Relaxed structures: Sc2In2GaN5

One point defect at a time was put into Sc2In2GaN5: In vacancy (site 2 of 2); Ga-on-In antisite (site 2 of 2); N interstitial. The perfect cell has 30 atoms. Its lattice was held, and the atoms relaxed.

Sc2In2GaN5 (R3m), relaxed in PBEsol:
{"group": "R3m", "cell": {"a": 3.187, "c": 38.706}, "sites": [["Ga", "3a", 0, 0, 0.3978], ["In", "3a", 0, 0, 0.2013], ["In", "3a", 0, 0, 0.7973], ["N", "3a", 0, 0, 0.0943], ["N", "3a", 0, 0, 0.3019], ["N", "3a", 0, 0, 0.4992], ["N", "3a", 0, 0, 0.7008], ["N", "3a", 0, 0, 0.9033], ["Sc", "3a", 0, 0, 0.002], ["Sc", "3a", 0, 0, 0.6021]]}

A neutral In vacancy (site 2 of 2) in Sc2In2GaN5 (R3m), 30-atom cell, spin-polarized, relaxed in PBEsol:
29
Lattice="0 -5.5207 0 -4.7811 2.7604 0 1.5937 -0.9201 -12.902" pbc="T T T"
N 0.001 -5.52 -11.731
N -1.594 -2.761 -11.731
N -3.189 0.001 -11.722
Sc 0.04 -1.863 -10.329
Sc -3.186 -1.793 -10.329
Sc -1.634 0.895 -10.329
N -0.064 -3.718 -9.236
N -3.187 -3.606 -9.236
N -1.529 -0.957 -9.235
In -1.594 -2.761 -7.853
In 0 0 -7.853
N -1.465 -4.527 -6.354
N -3.187 -1.988 -6.354
N -0.127 -1.767 -6.354
In 0.04 -3.658 -5.088
In -1.633 -0.897 -5.089
In -3.187 1.794 -5.088
N -3.186 -0.001 -3.713
N -1.594 -2.76 -3.611
N 0 0 -3.611
Ga -1.56 -4.582 -2.478
Ga -3.187 -1.879 -2.478
Ga -0.034 -1.82 -2.472
N 0.009 -3.673 -1.336
N -1.602 -0.915 -1.336
N -3.19 1.829 -1.336
Sc -0.001 -5.511 -0.03
Sc -1.603 -2.765 -0.03
Sc -3.18 -0.004 -0.047

A neutral Ga-on-In antisite (site 2 of 2) in Sc2In2GaN5 (R3m), 30-atom cell, relaxed in PBEsol:
30
Lattice="0 -5.5207 0 -4.7811 2.7604 0 1.5937 -0.9201 -12.902" pbc="T T T"
N -1.594 -2.759 -11.657
N -3.186 -0.001 -11.669
N -0.001 -0.001 -11.657
Sc -3.188 -1.834 -10.364
Sc 0.006 -1.844 -10.364
Sc -1.599 0.917 -10.364
N 0.059 -3.646 -9.102
N -1.653 -0.886 -9.101
N -3.187 1.772 -9.102
In -1.594 -2.76 -7.788
Ga -3.187 0 -7.802
In 0 0 -7.788
N 0.071 -1.881 -6.487
N -3.187 -1.759 -6.487
N -1.664 0.879 -6.487
In 0.007 -3.677 -5.091
In -1.6 -0.916 -5.091
In -3.187 1.833 -5.091
N -1.594 -2.76 -3.689
N 0 0 -3.689
N -3.188 0 -3.646
Ga -3.187 -1.833 -2.504
Ga 0.006 -1.844 -2.504
Ga -1.6 0.917 -2.504
N -3.187 -3.676 -1.321
N -0.004 -3.683 -1.321
N -1.59 -0.922 -1.321
Sc -1.593 -2.76 -0.064
Sc -3.188 0 -0.06
Sc 0 0 -0.064

A neutral N interstitial in Sc2In2GaN5 (R3m), 30-atom cell, spin-polarized, relaxed in PBEsol:
31
Lattice="0 -5.5207 0 -4.7811 2.7604 0 1.5937 -0.9201 -12.902" pbc="T T T"
N -1.623 -2.756 -11.691
N -3.213 -0.002 -11.695
N -0.022 0.004 -11.695
Sc -0.026 -1.839 -10.454
Sc -1.619 0.922 -10.454
Sc -3.213 -1.839 -10.418
N -0.035 -3.673 -9.241
N -1.609 -0.912 -9.241
N -3.213 1.831 -9.241
In -1.521 -2.815 -7.884
In -0.123 -0.054 -7.884
In -3.213 0.114 -7.884
N -3.212 -1.839 -7.017
N -0.025 -1.838 -6.389
N -1.619 0.922 -6.389
N -3.213 -1.838 -5.705
In -0.14 -3.612 -4.909
In -1.504 -0.852 -4.909
In -3.212 1.709 -4.909
N -1.593 -2.774 -3.502
N -3.213 0.031 -3.503
N -0.051 -0.013 -3.503
Ga -3.212 -1.839 -2.431
Ga -0.025 -1.838 -2.377
Ga -1.62 0.922 -2.377
N -0.015 -3.685 -1.256
N -1.63 -0.925 -1.256
N -3.213 1.854 -1.256
Sc -1.619 -2.759 -0.052
Sc -3.215 -0.002 -0.052
Sc -0.023 0.006 -0.052
